Relaxed structures: BiSbTe3

In BiSbTe3, a fraction x of the Sb atoms was replaced by In. Every composition used one cell of 10 atoms with 2 of these sites, and the atoms and the lattice relaxed.

BiInTe3 (C2/m), relaxed in PBE+D3(BJ):
{"group": "C2/m", "cell": {"a": 19.935, "b": 4.338, "c": 7.473, "beta": 97.18}, "sites": [["Bi", "4i", 0.1015, 0, 0.6993], ["In", "4i", 0.0994, 0.5, 0.2009], ["Te", "2a", 0, 0, 0], ["Te", "2d", 0, 0.5, 0.5], ["Te", "4i", 0.1812, 0, 0.3832], ["Te", "4i", 0.185, 0.5, 0.9045]]}
